Relaxed structures: Hf2Zr2VN5

In Hf2Zr2VN5, every V atom was replaced by Ti or Nb. Each began in the structure of Hf2Zr2VN5, and the atoms and the lattice relaxed within its symmetry.

Hf2Zr2VN5 (R-3m), relaxed in rSCAN (VASP):
{"group": "R-3m", "cell": {"a": 3.176, "c": 38.339}, "sites": [["Hf", "6c", 0, 0, 0.3948], ["N", "3b", 0, 0, 0.5], ["N", "6c", 0, 0, 0.0952], ["N", "6c", 0, 0, 0.303], ["V", "3a", 0, 0, 0], ["Zr", "6c", 0, 0, 0.201]]}

Hf2Zr2VN5 (R-3m), relaxed in vdW-DF2 (SIESTA):
{"group": "R-3m", "cell": {"a": 3.263, "c": 39.357}, "sites": [["Hf", "6c", 0, 0, 0.395], ["N", "3b", 0, 0, 0.5], ["N", "6c", 0, 0, 0.0954], ["N", "6c", 0, 0, 0.3025], ["V", "3a", 0, 0, 0], ["Zr", "6c", 0, 0, 0.2008]]}

Hf2Zr2TiN5 (R-3m), relaxed in rSCAN (VASP):
{"group": "R-3m", "cell": {"a": 3.176, "c": 38.885}, "sites": [["Hf", "6c", 0, 0, 0.3967], ["N", "3b", 0, 0, 0.5], ["N", "6c", 0, 0, 0.0963], ["N", "6c", 0, 0, 0.3021], ["Ti", "3a", 0, 0, 0], ["Zr", "6c", 0, 0, 0.2007]]}

Hf2Zr2TiN5 (R-3m), relaxed in vdW-DF2 (SIESTA):
{"group": "R-3m", "cell": {"a": 3.26, "c": 39.874}, "sites": [["Hf", "6c", 0, 0, 0.3968], ["N", "3b", 0, 0, 0.5], ["N", "6c", 0, 0, 0.0964], ["N", "6c", 0, 0, 0.3018], ["Ti", "3a", 0, 0, 0], ["Zr", "6c", 0, 0, 0.2006]]}

Hf2Zr2NbN5 (R-3m), relaxed in rSCAN (VASP):
{"group": "R-3m", "cell": {"a": 3.198, "c": 39.093}, "sites": [["Hf", "6c", 0, 0, 0.3976], ["N", "3b", 0, 0, 0.5], ["N", "6c", 0, 0, 0.097], ["N", "6c", 0, 0, 0.2998], ["Nb", "3a", 0, 0, 0], ["Zr", "6c", 0, 0, 0.2002]]}

Hf2Zr2NbN5 (R-3m), relaxed in vdW-DF2 (SIESTA):
{"group": "R-3m", "cell": {"a": 3.282, "c": 40.147}, "sites": [["Hf", "6c", 0, 0, 0.3979], ["N", "3b", 0, 0, 0.5], ["N", "6c", 0, 0, 0.0971], ["N", "6c", 0, 0, 0.2993], ["Nb", "3a", 0, 0, 0], ["Zr", "6c", 0, 0, 0.2001]]}
